Relaxed structures: Ga2Al2PAs3

A uniaxial stress strained Ga2Al2PAs3 along [0001]. Positive strain is tensile. Indices refer to the conventional cell of the ordered crystal (P3m1). The atoms and the rest of the lattice relaxed, so that the only stress is the imposed one.

Ga2Al2PAs3 (P3m1), relaxed in HSE06 (our DFT code):
{"group": "P3m1", "cell": {"a": 3.972, "c": 13.057}, "sites": [["Al", "1b", "1/3", "2/3", 0.0051], ["Al", "1c", "2/3", "1/3", 0.2441], ["As", "1b", "1/3", "2/3", 0.6872], ["As", "1c", "2/3", "1/3", 0.4333], ["As", "1c", "2/3", "1/3", 0.9406], ["Ga", "1b", "1/3", "2/3", 0.4984], ["Ga", "1c", "2/3", "1/3", 0.7518], ["P", "1b", "1/3", "2/3", 0.1876]]}

Ga2Al2PAs3 (P3m1), relaxed in PBEsol+D3(BJ) (GPAW):
{"group": "P3m1", "cell": {"a": 3.939, "c": 12.95}, "sites": [["Al", "1b", "1/3", "2/3", 0.0054], ["Al", "1c", "2/3", "1/3", 0.2437], ["As", "1b", "1/3", "2/3", 0.6871], ["As", "1c", "2/3", "1/3", 0.4327], ["As", "1c", "2/3", "1/3", 0.9408], ["Ga", "1b", "1/3", "2/3", 0.4983], ["Ga", "1c", "2/3", "1/3", 0.752], ["P", "1b", "1/3", "2/3", 0.1879]]}

Ga2Al2PAs3 (P3m1), relaxed in SCAN (GPAW):
{"group": "P3m1", "cell": {"a": 3.965, "c": 13.051}, "sites": [["Al", "1b", "1/3", "2/3", 0.005], ["Al", "1c", "2/3", "1/3", 0.244], ["As", "1b", "1/3", "2/3", 0.6873], ["As", "1c", "2/3", "1/3", 0.433], ["As", "1c", "2/3", "1/3", 0.9407], ["Ga", "1b", "1/3", "2/3", 0.4987], ["Ga", "1c", "2/3", "1/3", 0.7521], ["P", "1b", "1/3", "2/3", 0.1873]]}

Ga2Al2PAs3 (P3m1), relaxed in LC-ωPBE (VASP):
{"group": "P3m1", "cell": {"a": 3.909, "c": 12.895}, "sites": [["Al", "1b", "1/3", "2/3", 0.0044], ["Al", "1c", "2/3", "1/3", 0.2453], ["As", "1b", "1/3", "2/3", 0.6871], ["As", "1c", "2/3", "1/3", 0.4348], ["As", "1c", "2/3", "1/3", 0.9387], ["Ga", "1b", "1/3", "2/3", 0.4993], ["Ga", "1c", "2/3", "1/3", 0.751], ["P", "1b", "1/3", "2/3", 0.1874]]}

Ga2Al2PAs3 (P3m1), -1% uniaxial strain along [0001], relaxed in HSE06 (our DFT code):
{"group": "P3m1", "cell": {"a": 3.979, "c": 12.927}, "sites": [["Al", "1b", "1/3", "2/3", 0.0047], ["Al", "1c", "2/3", "1/3", 0.2436], ["As", "1b", "1/3", "2/3", 0.6876], ["As", "1c", "2/3", "1/3", 0.4336], ["As", "1c", "2/3", "1/3", 0.9411], ["Ga", "1b", "1/3", "2/3", 0.4979], ["Ga", "1c", "2/3", "1/3", 0.7514], ["P", "1b", "1/3", "2/3", 0.1881]]}

Ga2Al2PAs3 (P3m1), -1% uniaxial strain along [0001], relaxed in PBEsol (our DFT code):
{"group": "P3m1", "cell": {"a": 3.968, "c": 12.891}, "sites": [["Al", "1b", "1/3", "2/3", 0.0046], ["Al", "1c", "2/3", "1/3", 0.2437], ["As", "1b", "1/3", "2/3", 0.6876], ["As", "1c", "2/3", "1/3", 0.434], ["As", "1c", "2/3", "1/3", 0.9406], ["Ga", "1b", "1/3", "2/3", 0.4982], ["Ga", "1c", "2/3", "1/3", 0.7512], ["P", "1b", "1/3", "2/3", 0.1882]]}

Ga2Al2PAs3 (P3m1), -1% uniaxial strain along [0001], relaxed in r2SCAN (our DFT code):
{"group": "P3m1", "cell": {"a": 3.972, "c": 12.919}, "sites": [["Al", "1b", "1/3", "2/3", 0.0044], ["Al", "1c", "2/3", "1/3", 0.2441], ["As", "1b", "1/3", "2/3", 0.6875], ["As", "1c", "2/3", "1/3", 0.434], ["As", "1c", "2/3", "1/3", 0.9405], ["Ga", "1b", "1/3", "2/3", 0.4983], ["Ga", "1c", "2/3", "1/3", 0.7513], ["P", "1b", "1/3", "2/3", 0.1879]]}

Ga2Al2PAs3 (P3m1), -1% uniaxial strain along [0001], relaxed in PBEsol+D3(BJ) (GPAW):
{"group": "P3m1", "cell": {"a": 3.947, "c": 12.821}, "sites": [["Al", "1b", "1/3", "2/3", 0.005], ["Al", "1c", "2/3", "1/3", 0.2431], ["As", "1b", "1/3", "2/3", 0.6875], ["As", "1c", "2/3", "1/3", 0.433], ["As", "1c", "2/3", "1/3", 0.9415], ["Ga", "1b", "1/3", "2/3", 0.4978], ["Ga", "1c", "2/3", "1/3", 0.7516], ["P", "1b", "1/3", "2/3", 0.1885]]}

Ga2Al2PAs3 (P3m1), -1% uniaxial strain along [0001], relaxed in SCAN (GPAW):
{"group": "P3m1", "cell": {"a": 3.973, "c": 12.92}, "sites": [["Al", "1b", "1/3", "2/3", 0.0047], ["Al", "1c", "2/3", "1/3", 0.2434], ["As", "1b", "1/3", "2/3", 0.6876], ["As", "1c", "2/3", "1/3", 0.4332], ["As", "1c", "2/3", "1/3", 0.9413], ["Ga", "1b", "1/3", "2/3", 0.4981], ["Ga", "1c", "2/3", "1/3", 0.7518], ["P", "1b", "1/3", "2/3", 0.1878]]}

Ga2Al2PAs3 (P3m1), -1% uniaxial strain along [0001], relaxed in LC-ωPBE (VASP):
{"group": "P3m1", "cell": {"a": 3.916, "c": 12.765}, "sites": [["Al", "1b", "1/3", "2/3", 0.0041], ["Al", "1c", "2/3", "1/3", 0.2448], ["As", "1b", "1/3", "2/3", 0.6875], ["As", "1c", "2/3", "1/3", 0.4351], ["As", "1c", "2/3", "1/3", 0.9392], ["Ga", "1b", "1/3", "2/3", 0.4988], ["Ga", "1c", "2/3", "1/3", 0.7506], ["P", "1b", "1/3", "2/3", 0.1879]]}

Ga2Al2PAs3 (P3m1), +1% uniaxial strain along [0001], relaxed in HSE06 (our DFT code):
{"group": "P3m1", "cell": {"a": 3.965, "c": 13.188}, "sites": [["Al", "1b", "1/3", "2/3", 0.0054], ["Al", "1c", "2/3", "1/3", 0.2446], ["As", "1b", "1/3", "2/3", 0.6869], ["As", "1c", "2/3", "1/3", 0.433], ["As", "1c", "2/3", "1/3", 0.9401], ["Ga", "1b", "1/3", "2/3", 0.4988], ["Ga", "1c", "2/3", "1/3", 0.7521], ["P", "1b", "1/3", "2/3", 0.1871]]}

Ga2Al2PAs3 (P3m1), +1% uniaxial strain along [0001], relaxed in PBEsol (our DFT code):
{"group": "P3m1", "cell": {"a": 3.954, "c": 13.152}, "sites": [["Al", "1b", "1/3", "2/3", 0.0052], ["Al", "1c", "2/3", "1/3", 0.2448], ["As", "1b", "1/3", "2/3", 0.6868], ["As", "1c", "2/3", "1/3", 0.4334], ["As", "1c", "2/3", "1/3", 0.9395], ["Ga", "1b", "1/3", "2/3", 0.4991], ["Ga", "1c", "2/3", "1/3", 0.7519], ["P", "1b", "1/3", "2/3", 0.1872]]}

Ga2Al2PAs3 (P3m1), +1% uniaxial strain along [0001], relaxed in r2SCAN (our DFT code):
{"group": "P3m1", "cell": {"a": 3.959, "c": 13.18}, "sites": [["Al", "1b", "1/3", "2/3", 0.005], ["Al", "1c", "2/3", "1/3", 0.245], ["As", "1b", "1/3", "2/3", 0.6869], ["As", "1c", "2/3", "1/3", 0.4334], ["As", "1c", "2/3", "1/3", 0.9397], ["Ga", "1b", "1/3", "2/3", 0.4992], ["Ga", "1c", "2/3", "1/3", 0.752], ["P", "1b", "1/3", "2/3", 0.187]]}

Ga2Al2PAs3 (P3m1), +1% uniaxial strain along [0001], relaxed in PBEsol+D3(BJ) (GPAW):
{"group": "P3m1", "cell": {"a": 3.931, "c": 13.08}, "sites": [["Al", "1b", "1/3", "2/3", 0.0057], ["Al", "1c", "2/3", "1/3", 0.2443], ["As", "1b", "1/3", "2/3", 0.6867], ["As", "1c", "2/3", "1/3", 0.4324], ["As", "1c", "2/3", "1/3", 0.9403], ["Ga", "1b", "1/3", "2/3", 0.4989], ["Ga", "1c", "2/3", "1/3", 0.7524], ["P", "1b", "1/3", "2/3", 0.1873]]}

Ga2Al2PAs3 (P3m1), +1% uniaxial strain along [0001], relaxed in SCAN (GPAW):
{"group": "P3m1", "cell": {"a": 3.959, "c": 13.181}, "sites": [["Al", "1b", "1/3", "2/3", 0.0053], ["Al", "1c", "2/3", "1/3", 0.2444], ["As", "1b", "1/3", "2/3", 0.687], ["As", "1c", "2/3", "1/3", 0.4328], ["As", "1c", "2/3", "1/3", 0.9403], ["Ga", "1b", "1/3", "2/3", 0.4991], ["Ga", "1c", "2/3", "1/3", 0.7524], ["P", "1b", "1/3", "2/3", 0.1868]]}

Ga2Al2PAs3 (P3m1), +1% uniaxial strain along [0001], relaxed in LC-ωPBE (VASP):
{"group": "P3m1", "cell": {"a": 3.901, "c": 13.023}, "sites": [["Al", "1b", "1/3", "2/3", 0.0047], ["Al", "1c", "2/3", "1/3", 0.2458], ["As", "1b", "1/3", "2/3", 0.6867], ["As", "1c", "2/3", "1/3", 0.4346], ["As", "1c", "2/3", "1/3", 0.9382], ["Ga", "1b", "1/3", "2/3", 0.4998], ["Ga", "1c", "2/3", "1/3", 0.7513], ["P", "1b", "1/3", "2/3", 0.1869]]}

Ga2Al2PAs3 (P3m1), +2% uniaxial strain along [0001], relaxed in HSE06 (our DFT code):
{"group": "P3m1", "cell": {"a": 3.959, "c": 13.318}, "sites": [["Al", "1b", "1/3", "2/3", 0.0057], ["Al", "1c", "2/3", "1/3", 0.245], ["As", "1b", "1/3", "2/3", 0.6866], ["As", "1c", "2/3", "1/3", 0.4327], ["As", "1c", "2/3", "1/3", 0.9398], ["Ga", "1b", "1/3", "2/3", 0.4992], ["Ga", "1c", "2/3", "1/3", 0.7524], ["P", "1b", "1/3", "2/3", 0.1867]]}

Ga2Al2PAs3 (P3m1), +2% uniaxial strain along [0001], relaxed in PBEsol (our DFT code):
{"group": "P3m1", "cell": {"a": 3.947, "c": 13.282}, "sites": [["Al", "1b", "1/3", "2/3", 0.0055], ["Al", "1c", "2/3", "1/3", 0.2452], ["As", "1b", "1/3", "2/3", 0.6865], ["As", "1c", "2/3", "1/3", 0.4332], ["As", "1c", "2/3", "1/3", 0.9391], ["Ga", "1b", "1/3", "2/3", 0.4995], ["Ga", "1c", "2/3", "1/3", 0.7523], ["P", "1b", "1/3", "2/3", 0.1867]]}

Ga2Al2PAs3 (P3m1), +2% uniaxial strain along [0001], relaxed in r2SCAN (our DFT code):
{"group": "P3m1", "cell": {"a": 3.952, "c": 13.31}, "sites": [["Al", "1b", "1/3", "2/3", 0.0053], ["Al", "1c", "2/3", "1/3", 0.2453], ["As", "1b", "1/3", "2/3", 0.6866], ["As", "1c", "2/3", "1/3", 0.4331], ["As", "1c", "2/3", "1/3", 0.9393], ["Ga", "1b", "1/3", "2/3", 0.4995], ["Ga", "1c", "2/3", "1/3", 0.7523], ["P", "1b", "1/3", "2/3", 0.1866]]}

Ga2Al2PAs3 (P3m1), +2% uniaxial strain along [0001], relaxed in PBEsol+D3(BJ) (GPAW):
{"group": "P3m1", "cell": {"a": 3.924, "c": 13.209}, "sites": [["Al", "1b", "1/3", "2/3", 0.006], ["Al", "1c", "2/3", "1/3", 0.2448], ["As", "1b", "1/3", "2/3", 0.6863], ["As", "1c", "2/3", "1/3", 0.4321], ["As", "1c", "2/3", "1/3", 0.9398], ["Ga", "1b", "1/3", "2/3", 0.4993], ["Ga", "1c", "2/3", "1/3", 0.7528], ["P", "1b", "1/3", "2/3", 0.1868]]}

Ga2Al2PAs3 (P3m1), +2% uniaxial strain along [0001], relaxed in SCAN (GPAW):
{"group": "P3m1", "cell": {"a": 3.952, "c": 13.312}, "sites": [["Al", "1b", "1/3", "2/3", 0.0056], ["Al", "1c", "2/3", "1/3", 0.2447], ["As", "1b", "1/3", "2/3", 0.6867], ["As", "1c", "2/3", "1/3", 0.4325], ["As", "1c", "2/3", "1/3", 0.9399], ["Ga", "1b", "1/3", "2/3", 0.4994], ["Ga", "1c", "2/3", "1/3", 0.7527], ["P", "1b", "1/3", "2/3", 0.1864]]}

Ga2Al2PAs3 (P3m1), +2% uniaxial strain along [0001], relaxed in LC-ωPBE (VASP):
{"group": "P3m1", "cell": {"a": 3.893, "c": 13.152}, "sites": [["Al", "1b", "1/3", "2/3", 0.0049], ["Al", "1c", "2/3", "1/3", 0.2462], ["As", "1b", "1/3", "2/3", 0.6864], ["As", "1c", "2/3", "1/3", 0.4343], ["As", "1c", "2/3", "1/3", 0.9377], ["Ga", "1b", "1/3", "2/3", 0.5003], ["Ga", "1c", "2/3", "1/3", 0.7517], ["P", "1b", "1/3", "2/3", 0.1865]]}

Ga2Al2PAs3 (P3m1), +2% uniaxial strain along [0001], other dimensions held, relaxed in HSE06 (our DFT code):
{"group": "P3m1", "cell": {"a": 3.972, "c": 13.318}, "sites": [["Al", "1b", "1/3", "2/3", 0.0056], ["Al", "1c", "2/3", "1/3", 0.2448], ["As", "1b", "1/3", "2/3", 0.6867], ["As", "1c", "2/3", "1/3", 0.4328], ["As", "1c", "2/3", "1/3", 0.9399], ["Ga", "1b", "1/3", "2/3", 0.499], ["Ga", "1c", "2/3", "1/3", 0.7523], ["P", "1b", "1/3", "2/3", 0.1868]]}

Ga2Al2PAs3 (P3m1), +2% uniaxial strain along [0001], other dimensions held, relaxed in PBEsol (our DFT code):
{"group": "P3m1", "cell": {"a": 3.961, "c": 13.282}, "sites": [["Al", "1b", "1/3", "2/3", 0.0054], ["Al", "1c", "2/3", "1/3", 0.245], ["As", "1b", "1/3", "2/3", 0.6866], ["As", "1c", "2/3", "1/3", 0.4333], ["As", "1c", "2/3", "1/3", 0.9393], ["Ga", "1b", "1/3", "2/3", 0.4994], ["Ga", "1c", "2/3", "1/3", 0.7522], ["P", "1b", "1/3", "2/3", 0.1868]]}

Ga2Al2PAs3 (P3m1), +2% uniaxial strain along [0001], other dimensions held, relaxed in r2SCAN (our DFT code):
{"group": "P3m1", "cell": {"a": 3.965, "c": 13.31}, "sites": [["Al", "1b", "1/3", "2/3", 0.0052], ["Al", "1c", "2/3", "1/3", 0.2452], ["As", "1b", "1/3", "2/3", 0.6867], ["As", "1c", "2/3", "1/3", 0.4332], ["As", "1c", "2/3", "1/3", 0.9395], ["Ga", "1b", "1/3", "2/3", 0.4994], ["Ga", "1c", "2/3", "1/3", 0.7522], ["P", "1b", "1/3", "2/3", 0.1867]]}

Ga2Al2PAs3 (P3m1), +2% uniaxial strain along [0001], other dimensions held, relaxed in PBEsol+D3(BJ) (GPAW):
{"group": "P3m1", "cell": {"a": 3.939, "c": 13.209}, "sites": [["Al", "1b", "1/3", "2/3", 0.0059], ["Al", "1c", "2/3", "1/3", 0.2446], ["As", "1b", "1/3", "2/3", 0.6865], ["As", "1c", "2/3", "1/3", 0.4323], ["As", "1c", "2/3", "1/3", 0.94], ["Ga", "1b", "1/3", "2/3", 0.4991], ["Ga", "1c", "2/3", "1/3", 0.7527], ["P", "1b", "1/3", "2/3", 0.1869]]}

Ga2Al2PAs3 (P3m1), +2% uniaxial strain along [0001], other dimensions held, relaxed in SCAN (GPAW):
{"group": "P3m1", "cell": {"a": 3.965, "c": 13.312}, "sites": [["Al", "1b", "1/3", "2/3", 0.0055], ["Al", "1c", "2/3", "1/3", 0.2446], ["As", "1b", "1/3", "2/3", 0.6868], ["As", "1c", "2/3", "1/3", 0.4326], ["As", "1c", "2/3", "1/3", 0.94], ["Ga", "1b", "1/3", "2/3", 0.4993], ["Ga", "1c", "2/3", "1/3", 0.7526], ["P", "1b", "1/3", "2/3", 0.1865]]}

Ga2Al2PAs3 (P3m1), +2% uniaxial strain along [0001], other dimensions held, relaxed in LC-ωPBE (VASP):
{"group": "P3m1", "cell": {"a": 3.909, "c": 13.152}, "sites": [["Al", "1b", "1/3", "2/3", 0.0048], ["Al", "1c", "2/3", "1/3", 0.2461], ["As", "1b", "1/3", "2/3", 0.6865], ["As", "1c", "2/3", "1/3", 0.4345], ["As", "1c", "2/3", "1/3", 0.9379], ["Ga", "1b", "1/3", "2/3", 0.5001], ["Ga", "1c", "2/3", "1/3", 0.7516], ["P", "1b", "1/3", "2/3", 0.1866]]}
